Tetragonal SrNiAgGe from first principles

The starting structure is a calculated one from the Alexandria database (agm005215152).

Method
PBEsol: plane-wave DFT (VASP), gave the structure
PET-OMat-S: machine-learned potential, relaxed for itself

Computing times, on virtual CPUs of a shared Intel Xeon server
Method | k-points | One run
PBEsol (VASP) | 9×9×4 | 3.3 min on 2 CPUs
r2SCAN (VASP) | 9×9×4 | 3.7 min on 6 CPUs
PET-OMat-S | n/a | under 1 s on 1 CPU
One run is the wall time to compute the 8-atom cell from scratch, at fixed geometry with those k-points, plus any analysis of its bands, orbitals and charges, which differs between methods.

The properties listed below are for a state with no moment on Ni. The density of states is a broadened average over interpolated bands, and can be 20% or more from the value at the Fermi level itself.

Properties
Property | Method and value
Formation energy (eV/atom) | PBEsol gives −0.340, PET-OMat-S gives −0.347
Volume per atom (Å³) | PBEsol gives 21.15, PET-OMat-S gives 22.32
Bulk modulus (GPa) | PBEsol gives 54, PET-OMat-S gives 47
Density of states at E_F (states/eV per atom) | PBEsol gives 0.65
Shear modulus (GPa) | PBEsol gives 18, PET-OMat-S gives 19
Debye temperature from elasticity (K) | PBEsol gives 203, PET-OMat-S gives 208
Highest phonon at Γ (cm⁻¹) | PBEsol gives 265, PET-OMat-S gives 247

It has no band gap in PBEsol.

Stability
At 0 K, PBEsol finds no imaginary vibration at the zone centre.

Structure
The crystal is tetragonal (P4/nmm). Its primitive cell in POSCAR format:
SrNiAgGe
1.0
3.9514 0 0
0 3.9514 0
0 0 10.8349
Ni Ge Sr Ag
2 2 2 2
Direct
0 0 0
0.5 0.5 0
0.5 0 0.8865
0 0.5 0.1135
0.5 0 0.2531
0 0.5 0.7469
0 0 0.5
0.5 0.5 0.5